Relaxed structures: WCu5

Films of WCu5 with (10-10) faces were cut to different thicknesses. Each has the bulk's composition, and bare surfaces. Indices refer to the conventional cell of the ordered crystal (P6322). On the hexagonal axes of the simpler crystal in which Cu and W aren't told apart, (10-10) is of the type {11-20}. The in-plane lattice was held at the bulk's, and all atoms relaxed.

WCu5 (P6322), relaxed in PBEsol (VASP):
{"group": "P6_322", "cell": {"a": 4.451, "c": 8.54}, "sites": [["Cu", "2b", 0, 0, 0.25], ["Cu", "2d", "1/3", "2/3", 0.75], ["Cu", "6g", 0, 0.3297, 0.5], ["W", "2c", "1/3", "2/3", 0.25]]}

The (10-10) surface of WCu5 (P6322), 3.9 Å film, relaxed in PBEsol (VASP):
12
Lattice="4.4513 0 0 0 8.5397 0 0 0 15.5703" pbc="T T F"
Cu 0 6.405 5.488
Cu 3.658 4.332 6.579
Cu 0.793 8.478 6.579
Cu 2.226 6.405 6.724
W 0 2.135 7.701
Cu 3.005 0 7.785
Cu 1.447 4.27 7.785
W 0 6.405 7.869
Cu 2.226 2.135 8.846
Cu 0.793 0.062 8.991
Cu 3.658 4.208 8.991
Cu 0 2.135 10.083

The (10-10) surface of WCu5 (P6322), 7.7 Å film, relaxed in PBEsol (VASP):
24
Lattice="4.4513 0 0 0 8.5397 0 0 0 19.4256" pbc="T T F"
Cu 0 6.405 6.446
W 0 2.135 6.686
Cu 3.117 4.28 6.685
Cu 1.334 8.53 6.685
Cu 0.884 4.272 7.706
Cu 2.226 6.405 7.701
Cu 3.568 8.537 7.706
Cu 2.226 2.135 7.817
W 0 6.405 8.875
Cu 1.48 0.014 9.145
Cu 0 2.135 9.136
Cu 2.972 4.256 9.145
Cu 0.746 4.284 10.281
Cu 2.226 6.405 10.29
Cu 3.705 8.526 10.281
W 2.226 2.135 10.551
Cu 0 6.405 11.609
Cu 1.342 0.002 11.72
Cu 0 2.135 11.725
Cu 3.109 4.268 11.72
Cu 3.559 0.01 12.741
Cu 0.892 4.26 12.741
W 2.226 6.405 12.739
Cu 2.226 2.135 12.98

The (10-10) surface of WCu5 (P6322), 11.6 Å film, relaxed in PBEsol (VASP):
36
Lattice="4.4513 0 0 0 8.5397 0 0 0 23.281" pbc="T T F"
Cu 0 6.405 6.516
W 0 2.135 6.645
Cu 3.088 4.274 6.646
Cu 1.363 8.536 6.646
Cu 0.852 4.274 7.734
Cu 2.226 6.405 7.739
Cu 3.6 8.535 7.734
Cu 2.226 2.135 7.762
W 0 6.405 8.964
Cu 0 2.135 9.102
Cu 2.965 4.274 9.106
Cu 1.486 8.536 9.106
Cu 2.226 6.405 10.331
W 2.226 2.135 10.404
Cu 0.732 4.28 10.359
Cu 3.719 8.529 10.359
Cu 1.465 0 11.641
Cu 2.986 4.27 11.641
Cu 0 6.405 11.605
Cu 0 2.135 11.676
Cu 3.719 0.01 12.922
Cu 0.732 4.26 12.922
W 2.226 6.405 12.877
Cu 2.226 2.135 12.95
Cu 1.486 0.004 14.175
Cu 2.965 4.266 14.175
Cu 0 6.405 14.179
W 0 2.135 14.317
Cu 3.6 0.004 15.547
Cu 2.226 2.135 15.542
Cu 0.852 4.266 15.547
Cu 2.226 6.405 15.519
Cu 1.363 0.004 16.635
Cu 3.088 4.266 16.635
W 0 6.405 16.636
Cu 0 2.135 16.765
